Computed properties of SrCoIn (Pnma)

SrCoIn was modelled from SrPtIn (Pnma) by replacing Pt by Ir, then replacing Ir by Co.

PBEsol: plane-wave DFT (our DFT code), gave the structure
HSE06: hybrid DFT (our DFT code), relaxed for itself
LDA: plane-wave DFT (VASP), relaxed for itself

Computing times, on virtual CPUs of a shared AMD EPYC server
Method | k-points | One run
PBEsol (our DFT code) | 4×7×4 | 56 s on 1 CPU
LDA (VASP) | 4×7×4 | not given
OFR2 (VASP) | 4×7×4 | not given
HSE06 (our DFT code) | 4×7×4 | 1.9 min on 6 CPUs
One run is the wall time to compute the 12-atom cell from scratch, at fixed geometry with those k-points, plus any analysis of its bands, orbitals and charges, which differs between methods.

The properties listed below are for a state with no moment on Co. HSE06 tends to make a metal's bands too wide and its moments too large, so a GGA is often nearer to measurement. The density of states is a broadened average over interpolated bands, and can be 20% or more from the value at the Fermi level itself.

The crystal is orthorhombic (Pnma). Its primitive cell in fractional coordinates:
a, b, c = 7.459, 4.368, 8.13 Å; α, β, γ = 90°, 90°, 90°
Sr 0.5218 0.25 0.6772
Sr 0.4782 0.75 0.3228
Sr 0.9782 0.75 0.1772
Sr 0.0218 0.25 0.8228
In 0.6519 0.25 0.0672
In 0.3481 0.75 0.9328
In 0.8481 0.75 0.5672
In 0.1519 0.25 0.4328
Co 0.7961 0.25 0.3796
Co 0.2039 0.75 0.6204
Co 0.7039 0.75 0.8796
Co 0.2961 0.25 0.1204

At 0 K, PBEsol finds no imaginary vibration at the zone centre. In PBEsol it is unstable against its elements.

Property | PBEsol | HSE06 | LDA
Formation energy (eV/atom) | 0.044 | 0.337 | −0.029
Volume per atom (Å³) | 22.07 | 22.80 | 21.21
Bulk modulus (GPa) | 58 | 49 | n/a
Density of states within 0.4 eV of E_F (states/eV per atom) | 1.09 | 0.64 | 1.00

It has no band gap in PBEsol, and the states at the Fermi level are mainly Co d. It has none in HSE06 either. Local-orbital BLYP in the program SIESTA has no result, as its relaxation didn't settle in 14 steps. r2SCAN in our DFT code has no result, as it relaxes the crystal to another structure.